Computed properties of Ba2AlAu (P3m1)

This crystal was built from Ba2MgAu (P3m1) by replacing Mg by Al.

Method
The geometry is from r2SCAN (our DFT code, 500 eV cutoff) under symmetry constraints. Values from PBEsol (our DFT code) follow a separate relaxation.

Computing times, on virtual CPUs of a shared AMD EPYC server
Method | k-points | One run
r2SCAN (our DFT code) | 9×9×4 | 40 s on 1 CPU
PBEsol (our DFT code) | 9×9×4 | 29 s on 1 CPU
rSCAN (GPAW) | 9×9×4 | not given
HSE06 (our DFT code) | 9×9×4 | 2.1 min on 4 CPUs
One run is the wall time to compute the 4-atom cell from scratch, at fixed geometry with those k-points, plus any analysis of its bands, orbitals and charges, which differs between methods.

The plasma energy is the unscreened one, from the bands' slopes on the Fermi surface, which was sampled on a fine grid of its own, and not on the k-mesh. It is not the plasmon's energy, which is shifted by transitions between bands. Among metals that have been measured, Drude fits to optical data mostly come within 10% of such values for simple and noble metals. They are up to about 40% lower for transition metals and their compounds, and lower still for strongly correlated ones. The mean over directions is a root mean square. Spin-orbit coupling can matter with Au: in tests on metals with 5d elements, it lowered the plasma energy by 5% typically and 17% at most. The resistivity is only the part that phonons cause in a perfect, ordered crystal, by the Boltzmann equation with harmonic phonons and no thermal expansion. In tests, half of 74 compounds measured 1.1 to 2 times r2SCAN's value, or 1.2 to 2.1 times PBEsol's, in part from their defects. A quarter measured more, carbides often several times as much, and a few about a third less than was computed. Spin-orbit coupling is left out, and can matter with Au: in tests with Ta, W, Re, Ir and Pt, leaving it out put the resistivity 4 to 36% low. With a mean free path under about 3 nm a real metal's resistivity begins to saturate. That is left out, and may be why PBEsol puts titanium's and vanadium's about 25% high. The mean over directions is the inverse of the mean conductivity, and is near a polycrystal's value.

Structure
data_Ba2AlAu
_symmetry_space_group_name_H-M 'P3m1'
_symmetry_Int_Tables_number 156
_cell_length_a 4.499
_cell_length_b 4.499
_cell_length_c 9.474
_cell_angle_alpha 90
_cell_angle_beta 90
_cell_angle_gamma 120
loop_
_atom_site_label
_atom_site_fract_x
_atom_site_fract_y
_atom_site_fract_z
Al1 0.6667 0.3333 0.7046
Ba1 0 0 0.9855
Ba2 0.3333 0.6667 0.4345
Au1 0 0 0.6528

Properties
Property | Method and value
Formation energy (eV/atom) | r2SCAN gives −0.371, PBEsol gives −0.323
Volume per atom (Å³) | r2SCAN gives 41.52, PBEsol gives 38.92
Resistivity from phonons at 300 K (mean over directions), in μΩ cm | PBEsol gives 169
Drude plasma energy (mean over directions), in eV | r2SCAN gives 2.47, PBEsol gives 2.58

It has no band gap in r2SCAN. It has none in HSE06 either.

Stability
At 0 K, PBEsol finds no imaginary vibration in a supercell of 72 atoms.